Relaxed structures: HfZr2TiN4

One point defect at a time was put into HfZr2TiN4: N vacancy (next to 1 Hf, 2 Ti and 3 Zr); Ti-on-Hf antisite. The perfect cell has 32 atoms. Its lattice was held, and the atoms relaxed.

A neutral N vacancy (next to 1 Hf, 2 Ti and 3 Zr) in HfZr2TiN4 (P2/m), 32-atom cell, relaxed in r2SCAN:
31
Lattice="0 -6.3616 0 3.655 3.1808 5.1953 -7.3219 0 5.2037" pbc="T T T"
Zr -0.907 -3.172 2.608
Zr -3.668 -1.59 2.609
Zr -0.907 -0.009 2.608
Zr 1.795 1.59 2.637
N -5.449 -4.771 4.006
N -2.765 -3.192 3.958
N 2.71 -3.172 3.971
N -5.473 -1.59 3.979
N 0.019 -1.59 3.97
N -2.765 0.011 3.958
N 2.71 -0.009 3.971
N 0.02 1.59 3.98
Ti -4.616 -3.082 5.15
Ti -4.616 -0.099 5.15
Hf -7.31 -4.771 5.195
Ti 0.898 -3.162 5.177
Hf -1.854 -1.59 5.212
Ti 0.898 -0.018 5.177
Hf -1.776 1.59 5.181
Hf 3.653 1.59 5.194
N -6.391 -3.185 6.445
N -0.879 -3.171 6.431
N -3.684 -1.59 6.42
N 1.817 -1.59 6.448
N -6.391 0.005 6.445
N -0.879 -0.01 6.431
N 1.796 1.59 6.417
Zr -2.735 -3.161 7.819
Zr -5.472 -1.59 7.784
Zr -0.026 -1.59 7.803
Zr -2.735 -0.02 7.819

A neutral N vacancy (next to 1 Hf, 2 Ti and 3 Zr) in HfZr2TiN4 (P2/m), 32-atom cell, relaxed in PBEsol:
31
Lattice="0 -6.3182 0 3.6314 3.1591 5.1595 -7.2724 0 5.1662" pbc="T T T"
Zr -0.904 -3.15 2.587
Zr -3.64 -1.58 2.588
Zr -0.904 -0.009 2.587
Zr 1.773 1.58 2.624
N -2.753 -3.17 3.932
N 2.691 -3.154 3.932
N -5.435 -1.58 3.94
N 0.023 -1.58 3.941
N -2.753 0.01 3.932
N 2.691 -0.005 3.932
N -5.407 -4.739 3.975
N 0.025 1.58 3.951
Ti -4.589 -3.059 5.106
Ti 0.896 -3.141 5.145
Ti -4.589 -0.1 5.106
Ti 0.896 -0.019 5.145
Hf -1.76 1.58 5.138
Hf -7.263 -4.739 5.162
Hf -1.839 -1.58 5.174
Hf 3.629 1.58 5.159
N -6.337 -3.165 6.404
N -0.875 -3.153 6.394
N -3.664 -1.58 6.379
N 1.798 -1.58 6.397
N -6.337 0.006 6.404
N -0.875 -0.006 6.394
N 1.78 1.58 6.372
Zr -5.438 -1.58 7.731
Zr -0.017 -1.58 7.748
Zr -2.708 -3.129 7.774
Zr -2.708 -0.03 7.774

A neutral Ti-on-Hf antisite in HfZr2TiN4 (P2/m), 32-atom cell, relaxed in r2SCAN:
{"group": "C2/m", "cell": {"a": 12.704, "b": 6.362, "c": 8.983, "beta": 90.27}, "sites": [["Hf", "2b", 0, 0.5, 0], ["Hf", "4i", 0.2495, 0, 0.5004], ["N", "4i", 0.0055, 0.5, 0.2467], ["N", "4i", 0.006, 0, 0.2442], ["N", "4i", 0.2445, 0.5, 0.2519], ["N", "4i", 0.2463, 0, 0.2526], ["N", "8j", 0.1212, 0.2484, 0.0055], ["N", "8j", 0.1279, 0.2505, 0.4952], ["Ti", "2a", 0, 0, 0], ["Ti", "8j", 0.1237, 0.2449, 0.2468], ["Zr", "2c", 0, 0, 0.5], ["Zr", "2d", 0, 0.5, 0.5], ["Zr", "4i", 0.2474, 0, 0.0004], ["Zr", "8j", 0.1233, 0.2473, 0.7527]]}

A neutral Ti-on-Hf antisite in HfZr2TiN4 (P2/m), 32-atom cell, relaxed in PBEsol:
{"group": "C2/m", "cell": {"a": 12.619, "b": 6.318, "c": 8.921, "beta": 90.25}, "sites": [["Hf", "2b", 0, 0.5, 0], ["Hf", "4i", 0.2497, 0, 0.5004], ["N", "4i", 0.006, 0.5, 0.2472], ["N", "4i", 0.006, 0, 0.244], ["N", "4i", 0.2443, 0.5, 0.2514], ["N", "4i", 0.2456, 0, 0.2521], ["N", "8j", 0.1212, 0.2469, 0.0059], ["N", "8j", 0.1273, 0.2502, 0.4948], ["Ti", "2a", 0, 0, 0], ["Ti", "8j", 0.1239, 0.2457, 0.2472], ["Zr", "2c", 0, 0, 0.5], ["Zr", "2d", 0, 0.5, 0.5], ["Zr", "4i", 0.2481, 0, 0.0003], ["Zr", "8j", 0.1235, 0.2479, 0.7524]]}
